Hf2Ta3C5 (C2/m)

The starting structure is that of TaC (Fm-3m), with 2/5 of the Ta replaced by Hf in one ordered arrangement.

PBE: plane-wave DFT (GPAW), gave the structure
PET-MAD-S 1.6: machine-learned potential, relaxed for itself

Computing times, on virtual CPUs of a shared server
Method | k-points | One run
PBE (GPAW) | 8×8×6 | 2.6 min on 6 CPUs
PET-MAD-S 1.6 | n/a | under 1 s on 1 CPU
One run is the wall time to compute the 10-atom cell from scratch, at fixed geometry with those k-points, plus any analysis of its bands, orbitals and charges, which differs between methods.

The density of states is a broadened average over interpolated bands, and can be 20% or more from the value at the Fermi level itself. The formation energy's elemental references include diamond-cubic C. The k-mesh alone can make changes of about 3% in the density of states, so its trend here is hardly resolved.

data_Hf2Ta3C5
_symmetry_space_group_name_H-M 'C2/m'
_symmetry_Int_Tables_number 12
_cell_length_a 10.142
_cell_length_b 4.551
_cell_length_c 7.168
_cell_angle_alpha 90
_cell_angle_beta 134.93
_cell_angle_gamma 90
loop_
_atom_site_label
_atom_site_fract_x
_atom_site_fract_y
_atom_site_fract_z
C1 0.7961 0 0.1925
C2 0 0 0
C3 0.5956 0 0.3958
Hf1 0.0999 0 0.4015
Ta1 0.2977 0 0.1985
Ta2 0 0.5 0

At 0 K, PET-MAD-S 1.6 finds no imaginary vibration in a supercell of 80 atoms.

Method | Formation energy (eV/atom) | Volume per atom (Å³) | Bulk modulus (GPa) | Density of states at E_F (states/eV per atom)
PBE | −0.813 | 11.71 | n/a | 0.27
PET-MAD-S 1.6 | −0.905 | 11.58 | 242 | n/a

It has no band gap in PBE.